Trigonal Hf2BSe from first principles

Hf2BSe was modelled from Hf2CSe (R3m) by replacing C by B.

PBEsol: plane-wave DFT (our DFT code), gave the structure
HSE06: hybrid DFT (our DFT code), relaxed for itself

Computing times, on virtual CPUs of a shared AMD EPYC server
Method | k-points | One run
PBEsol (our DFT code) | 12×12×12 | 50 s on 1 CPU
r2SCAN (our DFT code) | 12×12×12 | 1.7 min on 1 CPU
TM (VASP) | 12×12×12 | not given
HSE06 (our DFT code) | 10×10×10 | 41 s on 8 CPUs
One run is the wall time to compute the 4-atom cell from scratch, at fixed geometry with those k-points, plus any analysis of its bands, orbitals and charges, which differs between methods.

The plasma energy is the unscreened one, from the bands' slopes on the Fermi surface, which was sampled on a fine grid of its own, and not on the k-mesh. It is not the plasmon's energy, which is shifted by transitions between bands. Among metals that have been measured, Drude fits to optical data mostly come within 10% of such values for simple and noble metals. They are up to about 40% lower for transition metals and their compounds, and lower still for strongly correlated ones. The mean over directions is a root mean square, and can be far from the value in any one direction: here the values in the basal plane and along c differ by a factor of up to 1.8. Spin-orbit coupling can matter with Hf: in tests on metals with 5d elements, it lowered the plasma energy by 5% typically and 17% at most. The resistivity is only the part that phonons cause in a perfect, ordered crystal, by the Boltzmann equation with harmonic phonons and no thermal expansion. In tests, half of 74 compounds measured 1.1 to 2 times r2SCAN's value, or 1.2 to 2.1 times PBEsol's, in part from their defects. A quarter measured more, carbides often several times as much, and a few about a third less than was computed. Spin-orbit coupling is left out, and can matter with Hf: in tests with Ta, W, Re, Ir and Pt, leaving it out put the resistivity 4 to 36% low. The mean over directions is the inverse of the mean conductivity, and is near a polycrystal's value. HSE06 tends to make a metal's bands too wide and its moments too large, so a GGA is often nearer to measurement.

data_Hf2BSe
_symmetry_space_group_name_H-M 'R3m'
_symmetry_Int_Tables_number 160
_cell_length_a 3.483
_cell_length_b 3.483
_cell_length_c 18.822
_cell_angle_alpha 90
_cell_angle_beta 90
_cell_angle_gamma 120
loop_
_atom_site_label
_atom_site_fract_x
_atom_site_fract_y
_atom_site_fract_z
B1 0 0 0.6
Se1 0 0 0.7689
Hf1 0 0 0.002
Hf2 0 0 0.2033

At 0 K, PBEsol finds no imaginary vibration in a supercell of 500 atoms.

Property | PBEsol | HSE06
Formation energy (eV/atom) | −1.046 | −1.122
Volume per atom (Å³) | 16.48 | 16.92
Resistivity from phonons at 300 K (mean over directions), in μΩ cm | 32.1 | n/a
Drude plasma energy (mean over directions), in eV | 3.67 | n/a

It has no band gap in PBEsol, and the states at the Fermi level are mainly Hf d. It has none in HSE06 either.

A sample of this composition has been made, with a cell that fits P63/mmc (quoted by Islam et al., 2023).